Crystal record: LiNbIrIn (F-43m)

The starting structure is a calculated one from the Open Quantum Materials Database.

The geometry is from r2SCAN (VASP, 520 eV cutoff) under symmetry constraints. Single-point runs followed with the hybrid HSE06 (VASP).

Computing times, on virtual CPUs of a shared Intel Xeon server
Method | k-points | One run
r2SCAN (VASP) | 8×8×8 | not given
TASK (GPAW) | 8×8×8 | 44 s on 2 CPUs
mBJ (VASP) | 8×8×8 | not given
revPBE0 (VASP) | 5×5×5 | not given
HSE06 (VASP) | 5×5×5 | not given
RPA@r2SCAN (VASP) | n/a | not given
PBEsol+DMFT (w2dynamics) | 16×16×16 | not given
One run is the wall time to compute the 4-atom cell from scratch, at fixed geometry with those k-points, plus any analysis of its bands, orbitals and charges, which differs between methods. The RPA's time for a cell covers about twenty starts of its program, on the primitive cell and several k-meshes, which count as one run. DMFT's k-points and times are for primitive cells, which can have fewer atoms, and one run covers its bands and all the iterations of its loop.

Spin-orbit coupling is left out of the gap, though the crystal holds Ir. A mobility here is the drift mobility that phonons alone allow, with no impurities, defects or alloy disorder; a Hall mobility can be 0.6 to 2 times that. It is from the Boltzmann equation at the r2SCAN geometry, with bands fitted to a separate HSE06 run and spin–orbit coupling added. The phonons and couplings are PBEsol's, as the program for them takes no meta-GGA. The phonons are adjusted to match the speeds of sound and zone-centre vibrations of r2SCAN (VASP), and PBEsol's permittivity is lowered by a rule tuned to measured ones. In tests with r2SCAN the mobility was 0.7 to 1.2 times the highest measured one for the purest crystals (Si, Ge, GaAs and InP). Across 33 crystals this ratio was typically 1.3, as it was with PBEsol, and between 0.8 and 5 in four cases out of five. A change of under about 10% can be numerical. For holes, two kinds of valley lie so close in energy that HSE06's usual error could change the mobility greatly.

The crystal is cubic (F-43m). Its primitive cell in extended XYZ format, in Å:
4
Lattice="0 3.1661 3.1661 3.1661 0 3.1661 3.1661 3.1661 0" pbc="T T T"
Li 0 0 0
Nb 4.749 4.749 4.749
In 1.583 1.583 1.583
Ir 3.166 3.166 3.166

At 0 K, r2SCAN finds no imaginary vibration at the zone centre. The RPA's numerical error is about 5 meV per atom in a crystal with a clear gap and 15 in one without, or at times three times that, so it doesn't resolve smaller differences. In RPA@r2SCAN (VASP), at the r2SCAN geometry, this crystal's formation energy from the elements is −0.478 eV/atom.

Property | r2SCAN | HSE06
Band gap (eV) | 0.72 | 1.12
Formation energy (eV/atom) | −0.541 | n/a
Volume per atom (Å³) | 15.87 | n/a
Electron mobility at 300 K (mean over directions), in cm²/(V s) | 257 | n/a

In r2SCAN the gap is indirect; the valence edge is mainly Ir d, In p and Ir p; the conduction edge is mainly Nb d. revPBE0 typically makes a semiconductor's gap 0.6 eV too wide. The hybrid revPBE0 in the program VASP disagrees on the band gap, giving 1.75 eV. Local-orbital BLYP in the program SIESTA disagrees on the band gap, giving 0.40 eV. Dynamical mean-field theory (PBEsol+DMFT in w2dynamics; U = 3 eV and J = 0.48 eV on Nb d) describes the paramagnet at 600 K. Such results depend on U and J, and a gap is typically 0.6 eV off. The paramagnet is an insulator, whose states are 46% Nb d just below the gap and 75% just above. It has a gap of about 0.5 eV and no large unscreened d moment.